Y10MnCd3 (P63/mmc)

The starting structure is that of Y10NiCd3 (P63/mmc), with Ni replaced by Mn.

VASP relaxed the atoms and the lattice in PBE, with PBE PAW potentials (Mn_pv, Y_sv, Cd), a 520 eV cutoff, Gaussian smearing of 0.1 eV and 3×3×3 k-points along the computed cell's own vectors. The spins are collinear and spin–orbit coupling is left out, so no moment has an orbital part. An atom's moment is the part within a sphere round it, so the atoms' moments needn't add up to the cell's. In a test, such moments on V to Ni lay typically 0.2 to 0.4 μB from measured ordered moments. In a test, a search of spin orders like the one below ended with antiparallel spins for three in four known antiferromagnets, and with parallel ones for seven in eight ferromagnets.

Computing times, on virtual CPUs of a shared Intel Xeon server
Method | k-points | Work | Runs | Total CPU time
PBE (VASP) | 3×3×3 | 1 cell of 28 atoms, relaxed | 5 | 11 h
A total includes any relaxation, mostly from another method's geometry, and further runs for band edges, spin states, other properties or references, whose cells and meshes can differ.

The PBE formation energy is against the pure elements, each relaxed by the same method, and has no fitted corrections. In a test on known compounds, such values lay typically 0.05 eV per atom from measured enthalpies, and over 0.18 in one case of ten. It doesn't show whether the crystal is stable against other compounds.

Property | Method and value
Net spin moment of the 28-atom cell | PBE gives 0.00 μB
Formation energy | PBE gives −0.150 eV/atom
Volume | PBE gives 28.08 Å³ per atom

In PBE the state given has antiparallel spins that cancel, and no gap or one of under 0.1 eV. Its spins started with sizes of 4 μB on Mn. The crystal was first relaxed from a start with parallel spins, and one other pattern of signs was then tried at that geometry. That lay 6 meV per atom of Mn below the first state, so it was relaxed in its turn and is the one given. The first had parallel spins, with a net moment of 1.39 μB for this cell. So small a difference leaves the true order open. The relaxation kept the symmetry of the atoms and their starting spins. Any distortions of under 0.02 Å were then averaged out.

The crystal is hexagonal (P63/mmc). Its 28-atom cell in JSON:
{"lattice_angstrom": [[9.5723, 0.0, 0.0], [-4.7861, 8.2898, 0.0], [0.0, 0.0, 9.9089]], "species": ["Mn", "Mn", "Y", "Y", "Y", "Y", "Y", "Y", "Y", "Y", "Y", "Y", "Y", "Y", "Y", "Y", "Y", "Y", "Y", "Y", "Y", "Y", "Cd", "Cd", "Cd", "Cd", "Cd", "Cd"], "fractional": [[0.6667, 0.3333, 0.75], [0.3333, 0.6667, 0.25], [0.0, 0.0, 0.0], [0.0, 0.0, 0.5], [0.4595, 0.919, 0.75], [0.081, 0.5405, 0.75], [0.4595, 0.5405, 0.75], [0.5405, 0.081, 0.25], [0.919, 0.4595, 0.25], [0.5405, 0.4595, 0.25], [0.7887, 0.5774, 0.9379], [0.4226, 0.2113, 0.9379], [0.7887, 0.2113, 0.9379], [0.2113, 0.4226, 0.0621], [0.5774, 0.7887, 0.0621], [0.2113, 0.7887, 0.0621], [0.2113, 0.4226, 0.4379], [0.5774, 0.7887, 0.4379], [0.2113, 0.7887, 0.4379], [0.7887, 0.5774, 0.5621], [0.4226, 0.2113, 0.5621], [0.7887, 0.2113, 0.5621], [0.1137, 0.2273, 0.75], [0.7727, 0.8863, 0.75], [0.1137, 0.8863, 0.75], [0.8863, 0.7727, 0.25], [0.2273, 0.1137, 0.25], [0.8863, 0.1137, 0.25]]}

Spin moments in μB, in the same order of atoms:
PBE: 1.20 −1.20 0.00 0.00 −0.08 −0.08 −0.08 0.08 0.08 0.08 −0.07 −0.07 −0.07 0.07 0.07 0.07 0.07 0.07 0.07 −0.07 −0.07 −0.07 0.00 0.00 0.00 0.00 0.00 0.00